NbRu2Al (Pm-3m)

NbRu2Al was modelled from NbRu2Al (Fm-3m) by rearranging the Al and Nb atoms into a pattern of space group Pm-3m.

Method
Structure relaxed by r2SCAN in the program VASP. Also run on that structure: the hybrid HSE06 (VASP). Relaxed separately: PBEsol (GPAW).

Computing times, on virtual CPUs of a shared Intel Xeon server
Method | k-points | One run
r2SCAN (VASP) | 6×6×6 | not given
r2SCAN (GPAW) | 6×6×6 | 11 min on 8 CPUs
PBEsol (GPAW) | 6×6×6 | 2.6 min on 4 CPUs
MGGAC (VASP) | 6×6×6 | not given
HSE06 (VASP) | 6×6×6 | not given
One run is the wall time to compute the 16-atom cell from scratch, at fixed geometry with those k-points, plus any analysis of its bands, orbitals and charges, which differs between methods. HSE06 (VASP) takes its exact exchange from every second k-point along each axis.

HSE06 tends to make a metal's bands too wide and its moments too large, so a GGA is often nearer to measurement. The density of states is a broadened average over interpolated bands, and can be 20% or more from the value at the Fermi level itself.

Structure
The crystal is cubic (Pm-3m). Its primitive cell in fractional coordinates:
a, b, c = 6.158, 6.158, 6.158 Å; α, β, γ = 90°, 90°, 90°
Al 0.5 0.5 0.5
Al 0.5 0 0
Al 0 0.5 0
Al 0.5 0.5 0
Nb 0 0 0.5
Nb 0 0 0
Nb 0 0.5 0.5
Nb 0.5 0 0.5
Ru 0.7476 0.7476 0.7524
Ru 0.7476 0.2524 0.2476
Ru 0.2524 0.7476 0.2476
Ru 0.2524 0.2524 0.7524
Ru 0.2524 0.2524 0.2476
Ru 0.2524 0.7476 0.7524
Ru 0.7476 0.2524 0.7524
Ru 0.7476 0.7476 0.2476

Properties
Method | Formation energy (eV/atom) | Volume per atom (Å³) | Bulk modulus (GPa) | Density of states within 0.4 eV of E_F (states/eV per atom)
r2SCAN | −0.677 | 14.60 | n/a | 0.28
HSE06 | n/a | n/a | n/a | 0.17
PBEsol | −0.568 | 14.37 | 238 | 0.34

It has no band gap in r2SCAN, and the states at the Fermi level are mainly Nb d and Ru d. It has none in HSE06 either.

Experiment
A sample of this composition has been made, with a cell that fits Fm-3m (Mondal et al., 2018).

Stability
At 0 K, the machine-learned potential PET-OMat-S finds no imaginary vibration at the zone centre. In r2SCAN another ordering, of space group Fm-3m, lies 82 meV/atom lower.